Orthorhombic Al2B2N3As from first principles

This crystal was built from Ga2B2N3P (Amm2; itself made from BN by substitution) by replacing Ga by Al, then replacing P by As.

How was it computed?
The geometry is from PBEsol (VASP, 520 eV cutoff) under symmetry constraints. Values from the machine-learned potential PET-OMAD-S follow a separate relaxation.

Computing times, on virtual CPUs of a shared server
Method | k-points | One run
PBEsol (VASP) | 12×8×8 | 3 min on 1 CPU
r2SCAN (VASP) | 12×8×8 | 6 min on 2 CPUs
PET-OMAD-S | n/a | under 1 s on 1 CPU
One run is the wall time to compute the 8-atom cell from scratch, at fixed geometry with those k-points, plus any analysis of its bands, orbitals and charges, which differs between methods.

The cell's proportions changed by 27% as it relaxed. A machine-learned potential finds that this structure, once disturbed, distorts and gains at least 170 meV per atom. The density of states is a broadened average over interpolated bands, and can be 20% or more from the value at the Fermi level itself.

Where are the atoms?
{"space_group": "Amm2 (No. 38)", "abc_angstrom": [2.886, 7.281, 9.296], "angles": [90, 90, 90], "sites": [["B", "2a", 0, 0, 0.0795], ["B", "2a", 0, 0, 0.4424], ["N", "2b", 0.5, 0, 0.1028], ["N", "4d", 0, 0.1774, 0.3686], ["As", "2b", 0.5, 0, 0.6151], ["Al", "4e", 0.5, 0.2282, 0.2615]]}

What does the calculation predict?
Method | Formation energy (eV/atom) | Volume per atom (Å³) | Density of states at E_F (states/eV per atom)
PBEsol | −0.381 | 12.21 | 0.13
PET-OMAD-S | −0.367 | 11.40 | n/a

It has no band gap in PBEsol, and the states at the Fermi level are mainly B p and N p.

What is known of its stability?
At 0 K, PET-OMAD-S finds it unstable, with imaginary vibration at the zone centre (down to 284i cm⁻¹).